Relaxed structures: LiF

In LiF, a fraction x of the Li atoms was replaced by Na. Every composition used one cell of 6 atoms with 3 of these sites, and the atoms and the lattice relaxed.

LiF (Fm-3m), relaxed in PBEsol (VASP):
{"group": "Fm-3m", "cell": {"a": 4.003}, "sites": [["F", "4b", 0, 0, 0.5], ["Li", "4a", 0, 0, 0]]}

LiF (Fm-3m), relaxed in PBE+D3(BJ) (GPAW):
{"group": "Fm-3m", "cell": {"a": 4.029}, "sites": [["F", "4b", 0, 0, 0.5], ["Li", "4a", 0, 0, 0]]}

NaLi2F3 (Immm), relaxed in PBE+D3(BJ) (GPAW):
{"group": "Immm", "cell": {"a": 2.957, "b": 4.352, "c": 9.02}, "sites": [["F", "2d", 0, 0.5, 0], ["F", "4j", 0, 0.5, 0.3147], ["Li", "4i", 0, 0, 0.3297], ["Na", "2a", 0, 0, 0]]}

Na2LiF3 (Immm), relaxed in PBE+D3(BJ) (GPAW):
{"group": "Immm", "cell": {"a": 3.106, "b": 4.507, "c": 9.441}, "sites": [["F", "2d", 0, 0.5, 0], ["F", "4j", 0, 0.5, 0.3498], ["Li", "2a", 0, 0, 0], ["Na", "4i", 0, 0, 0.3323]]}

NaF (Fm-3m), relaxed in PBEsol (VASP):
{"group": "Fm-3m", "cell": {"a": 4.628}, "sites": [["F", "4b", 0, 0, 0.5], ["Na", "4a", 0, 0, 0]]}

NaF (started in Fm-3m), relaxed in PBE+D3(BJ) (GPAW):
{"group": "Immm", "cell": {"a": 3.269, "b": 3.272, "c": 4.624}, "sites": [["F", "2c", 0, 0, 0.5], ["Na", "2a", 0, 0, 0]]}
